Crystal record: CrPt5P (P4/mmm)

This crystal was modelled from CrPd5P (P4/mmm) by replacing Pd by Pt.

Structure relaxed by PBEsol in the program VASP. Relaxed separately: the machine-learned potential MACE-MPA-0.

Computing times, on virtual CPUs of a shared AMD EPYC server
Method | k-points | One run
PBEsol (VASP) | 10×10×6 | not given
OFR2 (VASP) | 10×10×6 | not given
r2SCAN (GPAW) | 10×10×6 | 8.2 min on 8 CPUs
MACE-MPA-0 | n/a | under 1 s on 1 CPU
PBEsol+DMFT (w2dynamics) | 10×10×6 | not given
One run is the wall time to compute the 7-atom cell from scratch, at fixed geometry with those k-points, plus any analysis of its bands, orbitals and charges, which differs between methods. DMFT's k-points and times are for primitive cells, which can have fewer atoms, and one run covers its bands and all the iterations of its loop.

The formation energy's elemental references include orthorhombic P. The anisotropy is the energy with the spins across an axis, as a mean over such directions, less that with them along it. Here that axis is the crystal's main axis of symmetry. It is the spin-orbit part alone, with no dipolar or shape energy, for a perfectly ordered crystal at 0 K, from the magnetic force theorem on a finer k-mesh than the one listed (in the first method, 17×17×10). In tests on 17 metals, PBEsol gave the measured sign for 16, but came within a factor of two for only 10. Bulk CrPt5P was computed with parallel spins. At its relaxed geometry under PBEsol, one antiparallel start ends about 70 meV per magnetic atom higher, and no other order was tried.

data_CrPt5P
_symmetry_space_group_name_H-M 'P4/mmm'
_symmetry_Int_Tables_number 123
_cell_length_a 3.889
_cell_length_b 3.889
_cell_length_c 6.836
_cell_angle_alpha 90
_cell_angle_beta 90
_cell_angle_gamma 90
loop_
_atom_site_label
_atom_site_fract_x
_atom_site_fract_y
_atom_site_fract_z
P1 0.5 0.5 0.5
Cr1 0 0 0
Pt1 0.5 0.5 0
Pt2 0 0.5 0.2887

Property | Method and value
Formation energy (eV/atom) | PBEsol gives −0.337, MACE-MPA-0 gives −0.310
Spin moment per atom (μB) | PBEsol gives 0.46
Volume per atom (Å³) | PBEsol gives 14.77, MACE-MPA-0 gives 15.25
Magnetocrystalline anisotropy (positive for an easy axis), in meV/atom | PBEsol gives −0.261

It has no band gap in PBEsol, and the states at the Fermi level are mainly Pt d and Cr d. With levels on about a quarter more k-points along each axis than its usual fine mesh, PBEsol gives a magnetocrystalline anisotropy (positive for an easy axis) of −0.284 meV/atom. The hybrid HSE06 in the program VASP has no result, as it failed a test of convergence. Dynamical mean-field theory (PBEsol+DMFT in w2dynamics; U = 4.5 eV and J = 0.7 eV on Cr d; a static U of 2 eV on P p) describes the paramagnet at 600 K. Such results depend on U and J, and some true Mott insulators stay metals. The paramagnet is a bad metal, in which d electrons of Cr scatter too strongly to form quasiparticles, so it has no mass enhancement. It has unscreened d moments of up to 3.6 μB.

At 0 K, MACE-MPA-0 finds no imaginary vibration in a supercell of 56 atoms.